Trigonal Sr3ZrNb2O9 from first principles

This crystal was modelled from SrNbO3 (Pm-3m) by replacing 33.3% of the Nb by Zr in an ordered pattern.

The geometry is from PBE (420 eV cutoff) under symmetry constraints. Values from the machine-learned potential SevenNet-l3i5 and r2SCAN follow a separate relaxation.

Computing times, on virtual CPUs of a shared Intel Xeon (Granite Rapids) server
Method | k-points | One run
PBE | 6×6×4 | 20 s on 1 CPU
r2SCAN | 6×6×4 | 50 s on 1 CPU
SevenNet-l3i5 | n/a | under 1 s on 1 CPU
One run is the wall time to compute the 15-atom cell from scratch, at fixed geometry with those k-points, plus any analysis of its bands, orbitals and charges, which differs between methods.

A machine-learned potential finds that this structure, once disturbed, distorts and gains at least 10 meV per atom. The density of states is a broadened average over interpolated bands, and can be 20% or more from the value at the Fermi level itself.

Trigonal, P-3m1 (No. 164), with a = 5.797 Å, c = 7.090 Å
O 6i (0.3387, 0.1694, 0.171), 3f (0, 1/2, 1/2)
Sr 2d (1/3, 2/3, 0.166), 1b (0, 0, 1/2)
Zr 1a (0, 0, 0)
Nb 2d (2/3, 1/3, 0.338)

At 0 K, SevenNet-l3i5 finds it unstable, with imaginary vibration at the zone centre (down to 62i cm⁻¹).

Method | Formation energy (eV/atom) | Volume per atom (Å³) | Bulk modulus (GPa) | Density of states within 0.4 eV of E_F (states/eV per atom)
PBE | −2.953 | 13.76 | n/a | 0.23
SevenNet-l3i5 | −2.886 | 14.03 | 165 | n/a
r2SCAN | −3.231 | 13.51 | n/a | 0.23

It has no band gap in PBE, and the states at the Fermi level are mainly Nb d.